Crystal record: SnWTe4 (P2/m)

SnWTe4 was modelled from SnMoSe4 (P2/m; itself made from SnSe2 by substitution) by replacing Mo by W, then replacing Se by Te.

Structure relaxed by rev-vdW-DF2 in the program VASP.

Computing times, on virtual CPUs of a shared server
Method | k-points | One run
rev-vdW-DF2 (VASP) | 6×10×5 | 2.3 min on 2 CPUs
r2SCAN+rVV10 (VASP) | 6×10×5 | 5.4 min on 2 CPUs
One run is the wall time to compute the 6-atom cell from scratch, at fixed geometry with those k-points, plus any analysis of its bands, orbitals and charges, which differs between methods.

A machine-learned potential finds that this structure, once disturbed, distorts and gains at least 24 meV per atom. The density of states is a broadened average over interpolated bands, and can be 20% or more from the value at the Fermi level itself.

The crystal is monoclinic (P2/m). Its primitive cell in extended XYZ format, in Å:
6
Lattice="6.2025 0 -0.31 0 3.7153 0 -0.3232 0 7.6126" pbc="T T T"
Te 1.338 1.858 6.429
Te 4.252 0 5.147
Te 1.628 0 2.156
Te 4.542 1.858 0.874
W 0 0 0
Sn -0.162 1.858 3.806

At 0 K, local-orbital rev-vdW-DF2 in the program CP2K finds no imaginary vibration at the zone centre.

Formation energy (eV/atom): rev-vdW-DF2 gives 0.009
Volume per atom (Å³): rev-vdW-DF2 gives 29.18
Density of states at E_F (states/eV per atom): rev-vdW-DF2 gives 0.52

It has no band gap in rev-vdW-DF2, and the states at the Fermi level are mainly W d and Te p.